Relaxed structures: TaNbN2

In TaNbN2, every Nb atom was replaced by V, Zr, Mo or W. Each began in the structure of TaNbN2, and the atoms and the lattice relaxed within its symmetry.

TaNbN2 (P4/mmm), unstable to distortion according to a learned potential, relaxed in PBEsol (GPAW):
{"group": "P4/mmm", "cell": {"a": 3.092, "c": 4.378}, "sites": [["N", "1a", 0, 0, 0], ["N", "1d", 0.5, 0.5, 0.5], ["Nb", "1b", 0, 0, 0.5], ["Ta", "1c", 0.5, 0.5, 0]]}

TaZrN2 (P4/mmm), unstable to distortion according to a learned potential, relaxed in PBEsol (GPAW):
{"group": "P4/mmm", "cell": {"a": 3.15, "c": 4.453}, "sites": [["N", "1a", 0, 0, 0], ["N", "1d", 0.5, 0.5, 0.5], ["Ta", "1c", 0.5, 0.5, 0], ["Zr", "1b", 0, 0, 0.5]]}

TaWN2 (P4/mmm), unstable to distortion according to a learned potential, relaxed in PBEsol (GPAW):
{"group": "P4/mmm", "cell": {"a": 3.08, "c": 4.322}, "sites": [["N", "1a", 0, 0, 0], ["N", "1d", 0.5, 0.5, 0.5], ["Ta", "1c", 0.5, 0.5, 0], ["W", "1b", 0, 0, 0.5]]}

TaMoN2 (P4/mmm), held on the lattice of TaNbN2, spin-polarized, relaxed in PBEsol (GPAW):
{"group": "P4/mmm", "cell": {"a": 3.092, "c": 4.378}, "sites": [["Mo", "1b", 0, 0, 0.5], ["N", "1a", 0, 0, 0], ["N", "1d", 0.5, 0.5, 0.5], ["Ta", "1c", 0.5, 0.5, 0]]}
